Relaxed structures: Y2Sc3GaN6

Films of Y2Sc3GaN6 with (100) faces were cut to different thicknesses. Each has the bulk's composition, and bare surfaces. Indices refer to the conventional cell of the ordered crystal (C2/m). The in-plane lattice was held at the bulk's, and all atoms relaxed.

Y2Sc3GaN6 (C2/m), relaxed in HSE06:
{"group": "C2/m", "cell": {"a": 14.176, "b": 3.258, "c": 6.5, "beta": 103.53}, "sites": [["Ga", "2b", 0, 0.5, 0], ["N", "4i", 0.0039, 0, 0.7562], ["N", "4i", 0.1609, 0.5, 0.5899], ["N", "4i", 0.1632, 0.5, 0.0682], ["Sc", "2d", 0, 0.5, 0.5], ["Sc", "4i", 0.1613, 0, 0.8332], ["Y", "4i", 0.1633, 0, 0.3238]]}

The (100) surface of Y2Sc3GaN6 (C2/m), 6.9 Å film, relaxed in HSE06:
12
Lattice="3.258 0 0 0 6.5001 0 0 0 17.5495" pbc="T T F"
Y 1.629 3.313 6.516
N 0 5.009 6.596
Sc 1.629 0.075 6.711
N 0 1.609 6.685
N 1.629 0.026 8.788
Ga 0 1.685 8.775
N 1.629 3.344 8.762
Sc 0 4.935 8.775
Sc 1.629 3.295 10.839
N 0 1.762 10.864
Y 1.629 0.057 11.033
N 0 4.862 10.953

The (100) surface of Y2Sc3GaN6 (C2/m), 6.9 Å film, relaxed in PBEsol:
12
Lattice="3.2464 0 0 0 6.4673 0 0 0 17.5495" pbc="T T F"
Y 1.623 3.299 6.515
N 0 4.982 6.61
Sc 1.623 0.078 6.718
N 0 1.597 6.682
N 1.623 0.022 8.792
Ga 0 1.677 8.775
N 1.623 3.331 8.758
Sc 0 4.91 8.775
Sc 1.623 3.275 10.831
N 0 1.756 10.868
N 0 4.838 10.94
Y 1.623 0.055 11.034

The (100) surface of Y2Sc3GaN6 (C2/m), 6.9 Å film, relaxed in r2SCAN:
12
Lattice="3.2673 0 0 0 6.5153 0 0 0 17.5495" pbc="T T F"
Y 1.634 3.322 6.506
N 0 5.021 6.596
Sc 1.634 0.077 6.709
N 0 1.613 6.688
N 1.634 0.025 8.789
Ga 0 1.689 8.775
N 1.634 3.353 8.761
Sc 0 4.947 8.775
Sc 1.634 3.301 10.84
N 0 1.766 10.862
Y 1.634 0.056 11.043
N 0 4.872 10.953

The (100) surface of Y2Sc3GaN6 (C2/m), 13.7 Å film, relaxed in HSE06:
24
Lattice="3.258 0 0 0 6.5001 0 0 0 24.4209" pbc="T T F"
Y 1.629 3.321 6.499
N 0 1.627 6.649
N 0 5.007 6.602
Sc 1.629 0.084 6.689
N 1.629 0.021 8.745
Ga 0 1.791 8.739
N 1.629 3.283 8.787
Sc 0 4.955 8.781
Y 1.629 0.138 11.011
N 0 1.805 11
Sc 1.629 3.32 10.987
N 0 4.886 10.996
N 1.629 0.17 13.425
Sc 0 1.736 13.434
N 1.629 3.25 13.421
Y 0 4.917 13.409
Sc 1.629 0.1 15.64
N 0 1.772 15.634
Ga 1.629 3.265 15.682
N 0 5.034 15.676
Sc 0 4.972 17.731
N 1.629 0.048 17.819
N 1.629 3.429 17.772
Y 0 1.735 17.922

The (100) surface of Y2Sc3GaN6 (C2/m), 13.7 Å film, relaxed in PBEsol:
24
Lattice="3.2464 0 0 0 6.4673 0 0 0 24.4209" pbc="T T F"
Y 1.623 3.286 6.51
N 0 1.6 6.641
N 0 4.969 6.627
Sc 1.623 0.065 6.691
N 1.623 0.026 8.748
Ga 0 1.745 8.736
N 1.623 3.261 8.797
Sc 0 4.902 8.794
Y 1.623 0.133 11.014
N 0 1.792 11.049
Sc 1.623 3.301 11.018
N 0 4.861 10.997
N 1.623 0.169 13.424
Sc 0 1.729 13.403
N 1.623 3.238 13.372
Y 0 4.897 13.407
Sc 1.623 0.128 15.627
N 0 1.769 15.624
Ga 1.623 3.286 15.685
N 0 5.004 15.672
Sc 0 4.965 17.729
N 1.623 0.061 17.794
N 1.623 3.43 17.78
Y 0 1.744 17.911

The (100) surface of Y2Sc3GaN6 (C2/m), 13.7 Å film, relaxed in r2SCAN:
24
Lattice="3.2673 0 0 0 6.5153 0 0 0 24.4209" pbc="T T F"
Y 1.634 3.324 6.477
N 0 1.626 6.645
N 0 5.013 6.592
Sc 1.634 0.078 6.68
Ga 0 1.814 8.73
N 1.634 6.512 8.736
N 1.634 3.275 8.781
Sc 0 4.965 8.773
Y 1.634 0.138 11.005
N 0 1.81 11.009
Sc 1.634 3.329 10.996
N 0 4.895 10.995
N 1.634 0.172 13.426
Sc 0 1.738 13.425
N 1.634 3.258 13.412
Y 0 4.93 13.416
Sc 1.634 0.102 15.648
N 0 1.792 15.64
Ga 1.634 3.254 15.691
N 0 5.071 15.685
Sc 0 4.989 17.741
N 1.634 0.054 17.829
N 1.634 3.441 17.776
Y 0 1.744 17.944

The (100) surface of Y2Sc3GaN6 (C2/m), 20.6 Å film, relaxed in HSE06:
36
Lattice="3.258 0 0 0 6.5001 0 0 0 31.2922" pbc="T T F"
Y 1.629 3.332 6.488
N 0 1.637 6.643
N 0 5.017 6.589
Sc 1.629 0.094 6.682
N 1.629 0.02 8.735
Ga 0 1.814 8.732
N 1.629 3.293 8.776
Sc 0 4.967 8.769
Y 1.629 0.153 10.994
N 0 1.816 10.98
Sc 1.629 3.335 10.983
N 0 4.901 10.989
N 1.629 0.174 13.432
Sc 0 1.753 13.426
N 1.629 3.271 13.388
Y 0 4.936 13.391
Sc 1.629 0.12 15.646
N 0 1.778 15.591
Ga 1.629 3.37 15.646
N 0 4.963 15.701
N 1.629 0.067 17.86
Y 0 1.804 17.901
N 1.629 3.47 17.905
Sc 0 4.988 17.867
Y 1.629 0.088 20.298
N 0 1.84 20.303
Sc 1.629 3.406 20.309
N 0 4.924 20.312
Sc 0 1.774 22.523
N 1.629 3.447 22.516
N 1.629 0.221 22.557
Ga 0 4.927 22.561
Sc 1.629 0.147 24.61
N 0 5.103 24.65
N 0 1.724 24.703
Y 1.629 3.409 24.805

The (100) surface of Y2Sc3GaN6 (C2/m), 20.6 Å film, relaxed in PBEsol:
36
Lattice="3.2464 0 0 0 6.4673 0 0 0 31.2922" pbc="T T F"
Y 1.623 3.286 6.51
N 0 1.6 6.646
N 0 4.968 6.626
Sc 1.623 0.065 6.694
N 1.623 0.016 8.75
Ga 0 1.753 8.742
N 1.623 3.262 8.797
Sc 0 4.904 8.792
Y 1.623 0.135 11.01
N 0 1.79 11.037
Sc 1.623 3.304 11.018
N 0 4.862 11.002
N 1.623 0.161 13.435
Sc 0 1.727 13.403
N 1.623 3.245 13.361
Y 0 4.901 13.402
Sc 1.623 0.12 15.646
N 0 1.767 15.583
Ga 1.623 3.353 15.646
N 0 4.94 15.709
N 1.623 0.078 17.857
Y 0 1.806 17.89
N 1.623 3.462 17.931
Sc 0 4.979 17.889
Y 1.623 0.105 20.282
N 0 1.845 20.29
Sc 1.623 3.403 20.274
N 0 4.917 20.256
N 1.623 0.224 22.543
Sc 0 1.803 22.5
N 1.623 3.445 22.495
Ga 0 4.954 22.55
Sc 1.623 0.174 24.598
N 0 5.107 24.646
N 0 1.739 24.666
Y 1.623 3.421 24.782

The (100) surface of Y2Sc3GaN6 (C2/m), 20.6 Å film, relaxed in r2SCAN:
36
Lattice="3.2673 0 0 0 6.5153 0 0 0 31.2922" pbc="T T F"
Y 1.634 3.335 6.457
N 0 1.637 6.632
N 0 5.023 6.571
Sc 1.634 0.089 6.665
Ga 0 1.838 8.715
N 1.634 6.509 8.718
N 1.634 3.286 8.761
Sc 0 4.976 8.752
Y 1.634 0.152 10.978
N 0 1.819 10.976
Sc 1.634 3.343 10.981
N 0 4.908 10.98
N 1.634 0.172 13.426
Sc 0 1.753 13.412
N 1.634 3.275 13.371
Y 0 4.947 13.386
Sc 1.634 0.121 15.646
N 0 1.784 15.587
Ga 1.634 3.378 15.646
N 0 4.973 15.705
N 1.634 0.069 17.866
Y 0 1.81 17.907
N 1.634 3.481 17.921
Sc 0 5.003 17.88
Y 1.634 0.089 20.314
N 0 1.848 20.312
Sc 1.634 3.414 20.311
N 0 4.937 20.316
Sc 0 1.78 22.54
N 1.634 3.47 22.531
N 1.634 0.248 22.574
Ga 0 4.918 22.577
Sc 1.634 0.152 24.627
N 0 1.734 24.721
N 0 5.119 24.66
Y 1.634 3.421 24.835
